Relaxed structures: Ge5Si4C

One point defect at a time was put into Ge5Si4C: Si vacancy (site 2 of 4); Si-on-Ge antisite (site 2 of 5). The perfect cell has 50 atoms. Its lattice was held, and the atoms relaxed.

A neutral Si vacancy (site 2 of 4) in Ge5Si4C (Imm2), 50-atom cell, relaxed in r2SCAN:
49
Lattice="-3.802 -7.521 0 7.604 -3.7605 0 -1.901 5.6407 13.4236" pbc="T T T"
Ge 5.714 -5.67 0.242
Ge 1.89 -5.611 0.242
Ge 1.901 -9.401 0.285
Ge -1.897 -5.638 0.261
Ge 1.897 -1.882 0.261
Ge 1.896 -7.482 1.737
Ge 5.708 -3.799 1.737
Ge -1.901 -7.521 1.759
Ge -1.892 -3.769 1.775
Ge 1.892 -3.752 1.775
C 0.019 -7.496 2.832
C 3.768 -7.489 2.837
C 3.836 -3.792 2.837
C -0.019 -0.025 2.832
C 0 -3.76 2.876
Si -4.048 -5.626 3.703
Si 4.048 -1.895 3.703
Si -0.05 -5.665 3.776
Si 3.802 -5.641 3.759
Si 0.05 -1.856 3.776
Si 1.881 -5.848 5.129
Si -2.059 -5.598 5.079
Si 2.059 -1.923 5.079
Si -1.881 -1.673 5.129
Ge 1.902 -7.934 6.51
Ge 1.924 -3.86 6.513
Ge -1.924 -3.661 6.513
Ge 1.901 0 6.505
Ge -1.902 0.414 6.51
Si -3.819 -3.781 7.94
Si 0 -3.76 7.91
Si 3.819 -3.74 7.94
Si -0.009 0.029 7.927
Si 3.811 -0.029 7.927
Si 0.022 -5.643 9.292
Si -3.802 -1.88 9.304
Si -0.022 -1.878 9.292
Si 3.752 -1.878 9.341
Si 0.05 1.878 9.341
Ge 1.908 -5.627 10.726
Ge -1.908 -1.894 10.726
Ge 1.858 -1.877 10.745
Ge -1.901 1.88 10.699
Ge 1.944 1.877 10.745
Ge -1.888 -3.761 12.239
Ge 1.888 -3.759 12.239
Ge -1.91 0.01 12.206
Ge 1.901 0 12.233
Ge -1.892 3.751 12.206

A neutral Si vacancy (site 2 of 4) in Ge5Si4C (Imm2), 50-atom cell, relaxed in PBEsol:
49
Lattice="-3.8139 -7.4679 0 7.6278 -3.7339 0 -1.9069 5.6009 13.4054" pbc="T T T"
Ge 1.907 -9.335 0.297
Ge -1.904 -5.599 0.279
Ge 1.896 -5.568 0.255
Ge 5.732 -5.633 0.255
Ge 1.904 -1.869 0.279
Ge -1.907 -7.468 1.809
Ge 1.9 -7.428 1.775
Ge 5.728 -3.774 1.775
Ge -1.907 -3.744 1.821
Ge 1.907 -3.724 1.821
C 0.024 -7.444 2.854
C 3.771 -7.44 2.855
C 3.857 -3.762 2.855
C 0 -3.734 2.893
C -0.024 -0.024 2.854
Si -4.081 -5.59 3.715
Si 4.081 -1.878 3.715
Si -0.048 -5.616 3.77
Si 3.814 -5.601 3.752
Si 0.048 -1.852 3.77
Si 1.888 -5.808 5.11
Si -2.07 -5.556 5.051
Si 2.07 -1.912 5.051
Si -1.888 -1.66 5.11
Ge 1.91 -7.923 6.425
Ge -1.91 0.455 6.425
Ge 1.935 -3.834 6.499
Ge -1.935 -3.634 6.499
Ge 1.907 0 6.489
Si -3.856 -3.755 7.899
Si 0 -3.734 7.887
Si 3.856 -3.713 7.899
Si -0.031 0.029 7.88
Si 3.845 -0.029 7.88
Si 0.029 -5.61 9.269
Si -3.814 -1.867 9.276
Si -0.029 -1.858 9.269
Si 3.768 -1.863 9.311
Si 0.045 1.863 9.311
Ge 1.918 -5.586 10.703
Ge -1.918 -1.882 10.703
Ge 1.863 -1.861 10.712
Ge -1.907 1.867 10.671
Ge 1.951 1.861 10.712
Ge -1.895 -3.738 12.236
Ge 1.895 -3.729 12.236
Ge -1.919 0.012 12.205
Ge 1.907 0 12.227
Ge -1.895 3.722 12.205

A neutral Si-on-Ge antisite (site 2 of 5) in Ge5Si4C (Imm2), 50-atom cell, relaxed in r2SCAN:
50
Lattice="-3.802 -7.521 0 7.604 -3.7605 0 -1.901 5.6407 13.4236" pbc="T T T"
Ge 1.895 -9.4 0.248
Ge -1.901 -5.641 0.25
Ge 1.907 -5.641 0.248
Ge 5.735 -5.641 0.227
Ge 1.869 -1.88 0.227
Ge -1.907 -7.525 1.731
Ge 1.901 -7.521 1.735
Ge -1.895 -3.756 1.731
Ge 1.897 -3.757 1.729
Ge 5.707 -3.764 1.729
C -0.003 -7.525 2.82
C 3.805 -7.517 2.82
C 0 -3.76 2.822
C 3.802 -3.76 2.817
C 0 0 2.822
Si -3.801 -5.64 3.754
Si -0.001 -5.641 3.754
Si 3.801 -5.641 3.753
Si 0 -1.88 3.757
Si 3.803 -1.88 3.753
Si -1.901 -5.641 5.104
Si 1.901 -5.64 5.104
Si -1.902 -1.881 5.105
Si 1.902 -1.88 5.105
Si 5.703 -1.88 5.104
Ge 1.901 -7.521 6.527
Ge -1.899 -3.762 6.529
Ge 1.903 -3.759 6.529
Ge -1.903 -0.001 6.529
Ge 1.899 0.001 6.529
Si -3.802 -3.76 7.945
Si 0.003 -3.763 7.947
Si -0.003 0.003 7.947
Si 3.802 0 7.945
Si 3.802 -3.76 7.951
Si 0.005 -5.645 9.324
Si -3.807 -1.883 9.325
Si 0 -1.88 9.318
Si 3.807 -1.877 9.325
Si -0.005 1.884 9.324
Ge -1.901 -1.875 10.73
Ge 1.901 -1.886 10.73
Ge 1.901 1.88 10.729
Ge 1.901 -5.673 10.753
Ge -1.901 1.912 10.753
Ge -1.911 -3.758 12.218
Ge 1.898 -3.769 12.219
Ge -1.898 0.008 12.219
Ge 1.911 -0.003 12.218
Si -1.901 3.76 12.217

A neutral Si-on-Ge antisite (site 2 of 5) in Ge5Si4C (Imm2), 50-atom cell, relaxed in PBEsol:
50
Lattice="-3.8139 -7.4679 0 7.6278 -3.7339 0 -1.9069 5.6009 13.4054" pbc="T T T"
Ge 5.755 -5.601 0.238
Ge 1.873 -1.867 0.238
Ge 1.9 -9.334 0.259
Ge -1.907 -5.601 0.261
Ge 1.914 -5.602 0.259
Ge -1.913 -7.473 1.769
Ge 1.907 -7.468 1.774
Ge -1.901 -3.729 1.769
Ge 1.903 -3.73 1.767
Ge 5.725 -3.738 1.767
C -0.003 -7.472 2.826
C 3.817 -7.464 2.826
C 0.001 -3.734 2.829
C 3.814 -3.734 2.822
C -0.001 0 2.829
Si -3.812 -5.6 3.733
Si -0.001 -5.602 3.733
Si 3.813 -5.6 3.732
Si 0 -1.867 3.737
Si 3.815 -1.868 3.732
Si -1.907 -5.601 5.073
Si 1.907 -5.601 5.072
Si -1.908 -1.867 5.073
Si 1.908 -1.867 5.073
Si 5.721 -1.867 5.072
Ge 1.907 -7.468 6.507
Ge -1.905 -3.735 6.51
Ge 1.909 -3.733 6.509
Ge -1.909 -0.001 6.509
Ge 1.905 0.001 6.51
Si -3.813 -3.734 7.918
Si 0.003 -3.737 7.921
Si 3.814 -3.734 7.925
Si -0.003 0.003 7.921
Si 3.813 0 7.918
Si 0.006 -5.605 9.309
Si -3.82 -1.871 9.309
Si 0 -1.867 9.301
Si 3.82 -1.863 9.309
Si -0.006 1.871 9.309
Ge 1.907 -5.634 10.731
Ge -1.907 -1.862 10.708
Ge 1.907 -1.872 10.708
Ge -1.907 1.9 10.731
Ge 1.907 1.867 10.707
Ge -1.919 -3.731 12.218
Ge 1.904 -3.742 12.218
Ge -1.904 0.008 12.218
Ge 1.919 -0.003 12.218
Si -1.907 3.734 12.216
